Y4CoTe3 (Cmmm)

Y4CoTe3 was built from Y4IrTe3 (Cmmm) by rearranging the Te and Ir atoms into a pattern of space group P2/m, then replacing Ir by Co.

Structure relaxed by r2SCAN in the program VASP. Also run on that structure: OFR2 (VASP). Relaxed separately: PBEsol (VASP) and the machine-learned potential SevenNet-l3i5.

Computing times, on virtual CPUs of a shared Intel Xeon server
Method | k-points | One run
r2SCAN (VASP) | 6×6×9 | not given
r2SCAN (GPAW) | 6×6×9 | 9.4 min on 8 CPUs
PBEsol (VASP) | 6×6×9 | not given
OFR2 (VASP) | 6×6×9 | not given
SevenNet-l3i5 | n/a | under 1 s on 1 CPU
One run is the wall time to compute the 8-atom cell from scratch, at fixed geometry with those k-points, plus any analysis of its bands, orbitals and charges, which differs between methods.

The properties listed below are for a state with no moment on Co. OFR2 is an orbital-free form of r2SCAN, made for metals, which takes the density's Laplacian in place of the kinetic energy density. The density of states is a broadened average over interpolated bands, and can be 20% or more from the value at the Fermi level itself.

data_Y4CoTe3
_symmetry_space_group_name_H-M 'Cmmm'
_symmetry_Int_Tables_number 65
_cell_length_a 8.934
_cell_length_b 12.216
_cell_length_c 4.132
_cell_angle_alpha 90
_cell_angle_beta 90
_cell_angle_gamma 90
loop_
_atom_site_label
_atom_site_fract_x
_atom_site_fract_y
_atom_site_fract_z
Y1 0 0.1999 0
Y2 0.2318 0 0.5
Te1 0.25 0.25 0.5
Te2 0 0.5 0
Co1 0 0 0

Formation energy (eV/atom): r2SCAN gives −1.161, PBEsol gives −1.025, SevenNet-l3i5 gives −1.058
Volume per atom (Å³): r2SCAN gives 28.18, PBEsol gives 26.74, SevenNet-l3i5 gives 28.36
Bulk modulus (GPa): SevenNet-l3i5 gives 52
Density of states at E_F (states/eV per atom): r2SCAN gives 0.45, PBEsol gives 0.73, OFR2 gives 0.52

It has no band gap in r2SCAN, and the states at the Fermi level are mainly Y d and Co d.

At 0 K, SevenNet-l3i5 finds no imaginary vibration in a supercell of 16 atoms.